Computed properties of BiInF4 (C2/c)

This crystal was modelled from ScInF4 (C2/c) by replacing Sc by Lu, then replacing Lu by Bi.

How was it computed?
Our DFT code relaxed the cell in r2SCAN, with our DFT code's soft PAW datasets, plane waves to 500 eV, Gaussian smearing of 0.02 eV. A copy was also relaxed with the hybrid HSE06 (our DFT code) and PBEsol (our DFT code).

Computing times, on virtual CPUs of a shared Intel Xeon server
Method | k-points | One run
r2SCAN (our DFT code) | 6×6×5 | 2.1 min on 1 CPU
PBEsol (our DFT code) | 6×6×5 | 2.1 min on 1 CPU
rMS-RPBEl (VASP) | 6×6×5 | not given
r2SCAN+SOC (our DFT code) | 6×6×5 | 3.2 min on 2 CPUs
HSE06 (our DFT code) | 3×3×3 | 2.4 min on 1 CPU
HSE03+SOC (our DFT code) | 3×3×3 | 3.3 min on 6 CPUs
One run is the wall time to compute the 12-atom cell from scratch, at fixed geometry with those k-points, plus any analysis of its bands, orbitals and charges, which differs between methods. Semilocal runs correct the energies, forces and stresses of HSE06 (our DFT code) and HSE03+SOC (our DFT code) for a coarse k-mesh, and a single run's time leaves them out.

Spin-orbit coupling is left out of the properties listed below, though the crystal holds Bi. The HSE06 k-mesh is coarse, which can put its gap about 0.05 eV off.

What does the calculation predict?
Band gap (eV): r2SCAN gives 2.36, HSE06 gives 3.28, PBEsol gives 2.15
Formation energy (eV/atom): r2SCAN gives −2.277, HSE06 gives −2.167, PBEsol gives −2.108
Volume per atom (Å³): r2SCAN gives 19.49, HSE06 gives 21.45, PBEsol gives 19.80
Bulk modulus (GPa): PBEsol gives 12
Harmonic-mean electron mass (m_e): r2SCAN gives 0.608, PBEsol gives 0.569
Harmonic-mean hole mass (m_e): r2SCAN gives 1.02, PBEsol gives 1.07

In r2SCAN the gap is indirect; the valence edge is mainly In s; the conduction edge is mainly Bi p. r2SCAN+SOC in our DFT code disagrees on the harmonic-mean electron mass, giving 0.845 m_e.

What is known of its stability?
At 0 K, r2SCAN finds it unstable, with imaginary vibration at the zone centre (down to 88i cm⁻¹).

Where are the atoms?
data_BiInF4
_symmetry_space_group_name_H-M 'C2/c'
_symmetry_Int_Tables_number 15
_cell_length_a 13.822
_cell_length_b 5.699
_cell_length_c 6.248
_cell_angle_alpha 90
_cell_angle_beta 108.12
_cell_angle_gamma 90
loop_
_atom_site_label
_atom_site_fract_x
_atom_site_fract_y
_atom_site_fract_z
F1 0.4023 0.4207 0.0355
F2 0.2977 0.0758 0.3454
Bi1 0.25 0.25 0
In1 0 0.2291 0.25